Relaxed structures: SrGaAl2Si

A uniaxial stress strained SrGaAl2Si along [1-100]. Positive strain is tensile. Indices refer to the conventional cell of the ordered crystal (P-3m1). The atoms and the rest of the lattice relaxed, so that the only stress is the imposed one.

SrGaAl2Si (P-3m1), relaxed in PBEsol+D3(BJ) (GPAW):
{"group": "P-3m1", "cell": {"a": 4.111, "c": 15.094}, "sites": [["Al", "2d", "1/3", "2/3", 0.1884], ["Al", "2d", "1/3", "2/3", 0.6988], ["Ga", "2d", "1/3", "2/3", 0.3655], ["Si", "2d", "1/3", "2/3", 0.8674], ["Sr", "1a", 0, 0, 0], ["Sr", "1b", 0, 0, 0.5]]}

SrGaAl2Si (P-3m1), -2% uniaxial strain along [1-100], relaxed in r2SCAN (our DFT code):
{"group": "C2/m", "cell": {"a": 7.073, "b": 4.214, "c": 15.49, "beta": 90.76}, "sites": [["Al", "4i", 0.1674, 0.5, 0.8095], ["Al", "4i", 0.1718, 0.5, 0.3005], ["Ga", "4i", 0.1656, 0.5, 0.6381], ["Si", "4i", 0.1671, 0.5, 0.1355], ["Sr", "2a", 0, 0, 0], ["Sr", "2c", 0, 0, 0.5]]}

SrGaAl2Si (P-3m1), -2% uniaxial strain along [1-100], relaxed in PBE (our DFT code):
{"group": "C2/m", "cell": {"a": 7.105, "b": 4.233, "c": 15.558, "beta": 90.77}, "sites": [["Al", "4i", 0.1675, 0.5, 0.8109], ["Al", "4i", 0.1721, 0.5, 0.2995], ["Ga", "4i", 0.1653, 0.5, 0.6374], ["Si", "4i", 0.1671, 0.5, 0.1342], ["Sr", "2a", 0, 0, 0], ["Sr", "2c", 0, 0, 0.5]]}

SrGaAl2Si (P-3m1), -1% uniaxial strain along [1-100], relaxed in r2SCAN (our DFT code):
{"group": "C2/m", "cell": {"a": 7.145, "b": 4.191, "c": 15.472, "beta": 90.39}, "sites": [["Al", "4i", 0.167, 0.5, 0.8096], ["Al", "4i", 0.1695, 0.5, 0.3006], ["Ga", "4i", 0.166, 0.5, 0.638], ["Si", "4i", 0.1669, 0.5, 0.1355], ["Sr", "2a", 0, 0, 0], ["Sr", "2c", 0, 0, 0.5]]}

SrGaAl2Si (P-3m1), -1% uniaxial strain along [1-100], relaxed in PBE (our DFT code):
{"group": "C2/m", "cell": {"a": 7.177, "b": 4.209, "c": 15.539, "beta": 90.38}, "sites": [["Al", "4i", 0.167, 0.5, 0.811], ["Al", "4i", 0.1693, 0.5, 0.2998], ["Ga", "4i", 0.166, 0.5, 0.6373], ["Si", "4i", 0.1669, 0.5, 0.1342], ["Sr", "2a", 0, 0, 0], ["Sr", "2c", 0, 0, 0.5]]}

SrGaAl2Si (P-3m1), +1% uniaxial strain along [1-100], relaxed in r2SCAN (our DFT code):
{"group": "C2/m", "cell": {"a": 7.289, "b": 4.144, "c": 15.435, "beta": 90.36}, "sites": [["Al", "4i", 0.1643, 0.5, 0.6988], ["Al", "4i", 0.1664, 0.5, 0.1901], ["Ga", "4i", 0.1671, 0.5, 0.3621], ["Si", "4i", 0.1664, 0.5, 0.8645], ["Sr", "2a", 0, 0, 0], ["Sr", "2c", 0, 0, 0.5]]}

SrGaAl2Si (P-3m1), +1% uniaxial strain along [1-100], relaxed in PBE (our DFT code):
{"group": "C2/m", "cell": {"a": 7.322, "b": 4.162, "c": 15.509, "beta": 90.37}, "sites": [["Al", "4i", 0.1642, 0.5, 0.6999], ["Al", "4i", 0.1665, 0.5, 0.1889], ["Ga", "4i", 0.1673, 0.5, 0.3628], ["Si", "4i", 0.1664, 0.5, 0.8658], ["Sr", "2a", 0, 0, 0], ["Sr", "2c", 0, 0, 0.5]]}

SrGaAl2Si (P-3m1), +2% uniaxial strain along [1-100], relaxed in r2SCAN (our DFT code):
{"group": "C2/m", "cell": {"a": 7.362, "b": 4.126, "c": 15.413, "beta": 90.69}, "sites": [["Al", "4i", 0.1627, 0.5, 0.6985], ["Al", "4i", 0.1664, 0.5, 0.19], ["Ga", "4i", 0.1674, 0.5, 0.3621], ["Si", "4i", 0.166, 0.5, 0.8644], ["Sr", "2a", 0, 0, 0], ["Sr", "2c", 0, 0, 0.5]]}

SrGaAl2Si (P-3m1), +2% uniaxial strain along [1-100], relaxed in PBE (our DFT code):
{"group": "C2/m", "cell": {"a": 7.395, "b": 4.144, "c": 15.482, "beta": 90.71}, "sites": [["Al", "4i", 0.1621, 0.5, 0.6994], ["Al", "4i", 0.1665, 0.5, 0.1887], ["Ga", "4i", 0.1677, 0.5, 0.3628], ["Si", "4i", 0.166, 0.5, 0.8657], ["Sr", "2a", 0, 0, 0], ["Sr", "2c", 0, 0, 0.5]]}

SrGaAl2Si (P-3m1), +2% uniaxial strain along [1-100], relaxed in PBEsol+D3(BJ) (GPAW):
{"group": "C2/m", "cell": {"a": 7.263, "b": 4.065, "c": 15.047, "beta": 90.83}, "sites": [["Al", "4i", 0.1618, 0.5, 0.6982], ["Al", "4i", 0.166, 0.5, 0.188], ["Ga", "4i", 0.1678, 0.5, 0.3655], ["Si", "4i", 0.166, 0.5, 0.8674], ["Sr", "2a", 0, 0, 0], ["Sr", "2c", 0, 0, 0.5]]}

SrGaAl2Si (P-3m1), +2% uniaxial strain along [1-100], other dimensions held, relaxed in r2SCAN (our DFT code):
{"group": "C2/m", "cell": {"a": 7.361, "b": 4.167, "c": 15.45, "beta": 90.0}, "sites": [["Al", "4i", 0.163, 0.5, 0.3015], ["Al", "4i", 0.166, 0.5, 0.81], ["Ga", "4i", 0.1673, 0.5, 0.6381], ["Si", "4i", 0.1665, 0.5, 0.1357], ["Sr", "2a", 0, 0, 0], ["Sr", "2c", 0, 0, 0.5]]}

SrGaAl2Si (P-3m1), +2% uniaxial strain along [1-100], other dimensions held, relaxed in PBE (our DFT code):
{"group": "C2/m", "cell": {"a": 7.395, "b": 4.186, "c": 15.519, "beta": 90.0}, "sites": [["Al", "4i", 0.1627, 0.5, 0.3006], ["Al", "4i", 0.1658, 0.5, 0.8114], ["Ga", "4i", 0.1677, 0.5, 0.6374], ["Si", "4i", 0.1667, 0.5, 0.1344], ["Sr", "2a", 0, 0, 0], ["Sr", "2c", 0, 0, 0.5]]}
